InAl2 (Cmcm)

The starting structure is that of Al (Fm-3m), with 1/3 of the Al replaced by In in one ordered arrangement.

Method
The geometry is from r2SCAN (VASP, 450 eV cutoff) under symmetry constraints. Values from PBE (VASP) and the machine-learned potential PET-MAD-S 1.6 follow a separate relaxation.

Computing times, on virtual CPUs of a shared server
Method | k-points | One run
r2SCAN (VASP) | 10×10×9 | not given
r2SCAN (GPAW) | 10×10×9 | 4.2 min on 8 CPUs
PBE (VASP) | 10×10×9 | not given
PET-MAD-S 1.6 | n/a | under 1 s on 1 CPU
One run is the wall time to compute the 6-atom cell from scratch, at fixed geometry with those k-points, plus any analysis of its bands, orbitals and charges, which differs between methods.

A machine-learned potential finds that this structure, once disturbed, distorts and gains at least 41 meV per atom. The density of states is a broadened average over interpolated bands, and can be 20% or more from the value at the Fermi level itself.

Structure
The crystal is orthorhombic (Cmcm). Its primitive cell in POSCAR format:
InAl2
1.0
2.0279 -7.1656 0
2.0279 7.1656 0
0 0 4.1484
Al In
4 2
Direct
0.6176 0.3824 0.75
0.7483 0.2517 0.25
0.2517 0.7483 0.75
0.3824 0.6176 0.25
0.9204 0.0796 0.75
0.0796 0.9204 0.25

Properties
Formation energy (eV/atom): r2SCAN gives 0.176, PBE gives 0.148, PET-MAD-S 1.6 gives 0.133
Volume per atom (Å³): r2SCAN gives 20.09, PBE gives 20.93, PET-MAD-S 1.6 gives 19.97
Density of states at E_F (states/eV per atom): r2SCAN gives 0.39, PBE gives 0.44

It has no band gap in r2SCAN, and the states at the Fermi level are mainly In p, Al p and Al s.

Stability
At 0 K, PET-MAD-S 1.6 finds it unstable against strain. In r2SCAN it is unstable against its elements.